Orthorhombic Mg2MnGa3 from first principles

The starting structure is Materials Project mp-1210648.

Method
VASP relaxed the atoms and the lattice in PBE, with PBE PAW potentials (Mg, Mn_pv, Ga_d), a 520 eV cutoff, Gaussian smearing of 0.1 eV and 5×3×3 k-points along the computed cell's own vectors. The spins are collinear and spin–orbit coupling is left out, so no moment has an orbital part. An atom's moment is the part within a sphere round it, so the atoms' moments needn't add up to the cell's. In a test, such moments on V to Ni lay typically 0.2 to 0.4 μB from measured ordered moments. In a test, a search of spin orders like the one below ended with antiparallel spins for three in four known antiferromagnets, and with parallel ones for seven in eight ferromagnets.

Computing times, on virtual CPUs of a shared server
Method | k-points | Work | Runs | Total CPU time
PBE (VASP) | 5×3×3 | 1 cell of 24 atoms, relaxed | 9 | 8.5 h
A total includes any relaxation, mostly from another method's geometry, and further runs for band edges, spin states, other properties or references, whose cells and meshes can differ.

The PBE formation energy is against the pure elements, each relaxed by the same method, and has no fitted corrections. In a test on known compounds, such values lay typically 0.05 eV per atom from measured enthalpies, and over 0.18 in one case of ten. It doesn't show whether the crystal is stable against other compounds.

Structure
The crystal is orthorhombic (Cmcm). Its 24-atom cell in POSCAR format:
Mg2MnGa3
1.0
5.4582 0 0
0 0 8.6464
0 -8.5876 0
Mg Mn Ga
8 4 12
Direct
0.5 0.0651 0.1731
0.5 0.9349 0.8269
0.5 0.5651 0.8269
0.5 0.4349 0.1731
0 0.0651 0.6731
0 0.9349 0.3269
0 0.5651 0.3269
0 0.4349 0.6731
0.5 0.75 0.3405
0.5 0.25 0.6595
0 0.75 0.8405
0 0.25 0.1595
0.7374 0.75 0.0898
0.2626 0.25 0.9102
0.2626 0.75 0.0898
0.7374 0.25 0.9102
0 0.5 0
0 0 0
0.2374 0.75 0.5898
0.7626 0.25 0.4102
0.7626 0.75 0.5898
0.2374 0.25 0.4102
0.5 0.5 0.5
0.5 0 0.5

Spin moments in μB, in the same order of atoms:
PBE: 0.01 0.01 0.01 0.01 −0.01 −0.01 −0.01 −0.01 2.31 2.31 −2.31 −2.31 −0.01 −0.01 −0.01 −0.01 0.06 0.06 0.01 0.01 0.01 0.01 −0.06 −0.06

Results
Net spin moment of the 24-atom cell: PBE gives 0.00 μB
Formation energy: PBE gives −0.168 eV/atom
Volume: PBE gives 16.89 Å³ per atom

In PBE the state given has antiparallel spins that cancel, and no gap or one of under 0.1 eV. Its spins started with sizes of 4 μB on Mn. The cell was doubled to hold this order. The crystal was first relaxed from a start with parallel spins, and two other patterns of signs were then tried at that geometry. The lower lay 30 meV per atom of Mn below the first state, so it was relaxed in its turn and is the one given. The first had parallel spins, with a net moment of 7.48 μB for this cell. An order that wasn't tried may lie lower. The relaxation kept the symmetry of the atoms and their starting spins. Any distortions of under 0.02 Å were then averaged out.